Relaxed structures: Na6NAs

In Na6NAs, every As atom was replaced by P or Bi. Each began in the structure of Na6NAs, and the atoms and the lattice relaxed within its symmetry.

Na6NAs (P-6m2), unstable to distortion according to a learned potential, relaxed in PBE (VASP):
{"group": "P-6m2", "cell": {"a": 4.856, "c": 8.444}, "sites": [["As", "1d", "1/3", "2/3", 0.5], ["N", "1a", 0, 0, 0], ["Na", "1e", "2/3", "1/3", 0], ["Na", "1f", "2/3", "1/3", 0.5], ["Na", "2g", 0, 0, 0.3006], ["Na", "2h", "1/3", "2/3", 0.1614]]}

Na6NP (P-6m2), unstable to distortion according to a learned potential, relaxed in PBE (VASP):
{"group": "P-6m2", "cell": {"a": 4.772, "c": 8.334}, "sites": [["N", "1a", 0, 0, 0], ["Na", "1e", "2/3", "1/3", 0], ["Na", "1f", "2/3", "1/3", 0.5], ["Na", "2g", 0, 0, 0.3059], ["Na", "2h", "1/3", "2/3", 0.1636], ["P", "1d", "1/3", "2/3", 0.5]]}

Na6NBi (P-6m2), unstable to distortion according to a learned potential, relaxed in PBE (VASP):
{"group": "P-6m2", "cell": {"a": 5.134, "c": 8.805}, "sites": [["Bi", "1d", "1/3", "2/3", 0.5], ["N", "1a", 0, 0, 0], ["Na", "1e", "2/3", "1/3", 0], ["Na", "1f", "2/3", "1/3", 0.5], ["Na", "2g", 0, 0, 0.2831], ["Na", "2h", "1/3", "2/3", 0.1555]]}
